CdIn4P4S (R3m)

The starting structure is a calculated one, made by putting other elements into a structure from the Materials Project or the Crystallography Open Database and relaxing it with the learned potential PET-OMat.

Method
HSE06: hybrid DFT (VASP), gave the structure
r2SCAN: meta-GGA DFT (VASP), relaxed for itself
PET-OMat-S: machine-learned potential, relaxed for itself
PBEsol: plane-wave DFT (VASP), relaxed for itself

Computing times, on virtual CPUs of a shared Intel Xeon server
Method | k-points | One run
HSE06 (VASP) | 3×3×3 | 4.3 min on 8 CPUs
PBEsol (VASP) | 7×7×7 | 3.9 min on 1 CPU
r2SCAN (VASP) | 7×7×7 | 5.1 min on 2 CPUs
PET-OMat-S | n/a | under 1 s on 1 CPU
One run is the wall time to compute the 10-atom cell from scratch, at fixed geometry with those k-points, plus any analysis of its bands, orbitals and charges, which differs between methods. Semilocal runs correct the energies, forces and stresses of HSE06 (VASP) for a coarse k-mesh, and a single run's time leaves them out.

The formation energy's elemental references include orthorhombic P and the S8 molecule. The HSE06 k-mesh is coarse, which can put its gap about 0.1 eV off.

Structure
The crystal is trigonal, R3m (No. 160, hexagonal axes), with a = 4.169 Å, c = 51.173 Å. Its sites are P 3a (0, 0, 0.0493), 3a (0, 0, 0.2490), 3a (0, 0, 0.4492), 3a (0, 0, 0.8491); S 3a (0, 0, 0.6472); Cd 3a (0, 0, 0); In 3a (0, 0, 0.1987), 3a (0, 0, 0.3989), 3a (0, 0, 0.5983), 3a (0, 0, 0.7988). Cd has 1 P at 2.52 and 3 S at 2.60 Å.

Properties
Property | HSE06 | r2SCAN | PET-OMat-S | PBEsol
Band gap (eV) | 1.34 | 0.92 | n/a | 0.46
Formation energy (eV/atom) | −0.403 | −0.448 | −0.307 | −0.279
Volume per atom (Å³) | 25.67 | 25.71 | 26.44 | 25.32
Bulk modulus (GPa) | n/a | n/a | 57 | n/a
Harmonic-mean electron mass (m_e) | n/a | 0.084 | n/a | 0.051
Harmonic-mean hole mass (m_e) | n/a | 0.21 | n/a | 0.14

In HSE06 the gap is direct; the valence edge is mainly P p; the conduction edge is mainly In s and P s.

Stability
At 0 K, PET-OMat-S finds no imaginary vibration in a supercell of 40 atoms.